Monoclinic Pt2GeSi from first principles

This crystal was modelled from Ni2GeSi (P21/c; itself made from NiGe by substitution) by replacing Ni by Pt.

How was it computed?
VASP relaxed the cell in PBE, with PBE PAW potentials (Si, Ge_d, Pt), a 500 eV cutoff, Gaussian smearing of 0.1 eV. A copy was also relaxed with the machine-learned potential MACE-MPA-0 and r2SCAN (VASP).

Computing times, on virtual CPUs of a shared server
Method | k-points | One run
PBE (VASP) | 5×5×6 | 2.8 min on 8 CPUs
r2SCAN (VASP) | 5×5×6 | 3.1 min on 16 CPUs
MACE-MPA-0 | n/a | under 1 s on 1 CPU
One run is the wall time to compute the 16-atom cell from scratch, at fixed geometry with those k-points, plus any analysis of its bands, orbitals and charges, which differs between methods.

The density of states is a broadened average over interpolated bands, and can be 20% or more from the value at the Fermi level itself.

Where are the atoms?
The crystal is monoclinic (P21/c). Its primitive cell in POSCAR format:
Pt2GeSi
1.0
7.3891 0 -0.0024
0 6.0953 0
-0.0019 0 5.7269
Si Pt Ge
4 8 4
Direct
0.8752 0.0802 0.3144
0.8752 0.4198 0.8144
0.1248 0.9198 0.6856
0.1248 0.5802 0.1856
0.8886 0.6975 0.5007
0.6416 0.309 0.4983
0.8886 0.8025 0.0007
0.6416 0.191 0.9983
0.3584 0.691 0.5017
0.1114 0.3025 0.4993
0.3584 0.809 0.0017
0.1114 0.1975 0.9993
0.6231 0.9087 0.6818
0.6231 0.5913 0.1818
0.3769 0.0913 0.3182
0.3769 0.4087 0.8182

What does the calculation predict?
Property | Method and value
Formation energy (eV/atom) | PBE gives −0.569, MACE-MPA-0 gives −0.594
Volume per atom (Å³) | PBE gives 16.12, MACE-MPA-0 gives 16.04, r2SCAN gives 15.76
Bulk modulus (GPa) | MACE-MPA-0 gives 165
Density of states within 0.4 eV of E_F (states/eV per atom) | PBE gives 0.28, r2SCAN gives 0.25

It has no band gap in PBE.

What is known of its stability?
At 0 K, MACE-MPA-0 finds no imaginary vibration in a supercell of 64 atoms.